Relaxed structures: YCo2Si2

One point defect at a time was put into YCo2Si2: Co-on-Si antisite; Co vacancy; Y vacancy. The perfect cell has 25 atoms. Its lattice was held, and the atoms relaxed.

YCo2Si2 (I4/mmm), relaxed in r2SCAN:
{"group": "I4/mmm", "cell": {"a": 3.852, "c": 9.729}, "sites": [["Co", "4d", 0, 0.5, 0.25], ["Si", "4e", 0, 0, 0.3705], ["Y", "2a", 0, 0, 0]]}

A neutral Co-on-Si antisite in YCo2Si2 (I4/mmm), 25-atom cell, relaxed in r2SCAN:
{"group": "I4", "cell": {"a": 8.613, "c": 9.729}, "sites": [["Co", "2a", 0, 0, 0.9939], ["Co", "4b", 0, 0.5, 0.3498], ["Co", "8c", 0.0984, 0.8001, 0.3503], ["Co", "8c", 0.0988, 0.803, 0.8498], ["Si", "2a", 0, 0, 0.2227], ["Si", "8c", 0.0997, 0.3001, 0.7311], ["Si", "8c", 0.101, 0.3003, 0.4676], ["Y", "2a", 0, 0, 0.6], ["Y", "8c", 0.0987, 0.2958, 0.0971]]}

A neutral Co-on-Si antisite in YCo2Si2 (I4/mmm), 25-atom cell, relaxed in PBEsol:
{"group": "I4", "cell": {"a": 8.567, "c": 9.678}, "sites": [["Co", "2a", 0, 0, 0.9945], ["Co", "4b", 0, 0.5, 0.3497], ["Co", "8c", 0.0983, 0.8044, 0.85], ["Co", "8c", 0.0986, 0.7996, 0.3506], ["Si", "2a", 0, 0, 0.2236], ["Si", "8c", 0.0996, 0.3003, 0.7294], ["Si", "8c", 0.1014, 0.3007, 0.4688], ["Y", "2a", 0, 0, 0.5984], ["Y", "8c", 0.0988, 0.2956, 0.0973]]}

A neutral Co vacancy in YCo2Si2 (I4/mmm), 25-atom cell, relaxed in r2SCAN:
{"group": "I-4", "cell": {"a": 8.613, "c": 9.729}, "sites": [["Co", "2c", 0, 0.5, 0.25], ["Co", "8g", 0.1019, 0.8074, 0.7517], ["Co", "8g", 0.1033, 0.7987, 0.25], ["Si", "4e", 0, 0, 0.3709], ["Si", "8g", 0.0953, 0.3121, 0.8546], ["Si", "8g", 0.097, 0.3016, 0.1278], ["Y", "2a", 0, 0, 0], ["Y", "8g", 0.1017, 0.2993, 0.5004]]}

A neutral Co vacancy in YCo2Si2 (I4/mmm), 25-atom cell, relaxed in PBEsol:
{"group": "I-4", "cell": {"a": 8.567, "c": 9.678}, "sites": [["Co", "2c", 0, 0.5, 0.25], ["Co", "8g", 0.1023, 0.8084, 0.7524], ["Co", "8g", 0.104, 0.7988, 0.2495], ["Si", "4e", 0, 0, 0.3717], ["Si", "8g", 0.0935, 0.3162, 0.8535], ["Si", "8g", 0.0966, 0.3022, 0.1255], ["Y", "2a", 0, 0, 0], ["Y", "8g", 0.1024, 0.2987, 0.4999]]}

A neutral Y vacancy in YCo2Si2 (I4/mmm), 25-atom cell, relaxed in r2SCAN:
{"group": "I4/m", "cell": {"a": 8.613, "c": 9.729}, "sites": [["Co", "4d", 0, 0.5, 0.25], ["Co", "16i", 0.1003, 0.7993, 0.2533], ["Si", "4e", 0, 0, 0.3712], ["Si", "16i", 0.098, 0.2946, 0.1302], ["Y", "8h", 0.0988, 0.3032, 0.5]]}

A neutral Y vacancy in YCo2Si2 (I4/mmm), 25-atom cell, relaxed in PBEsol:
{"group": "I4/m", "cell": {"a": 8.567, "c": 9.678}, "sites": [["Co", "4d", 0, 0.5, 0.25], ["Co", "16i", 0.1004, 0.7992, 0.2534], ["Si", "4e", 0, 0, 0.3722], ["Si", "16i", 0.0979, 0.2944, 0.129], ["Y", "8h", 0.0982, 0.303, 0.5]]}
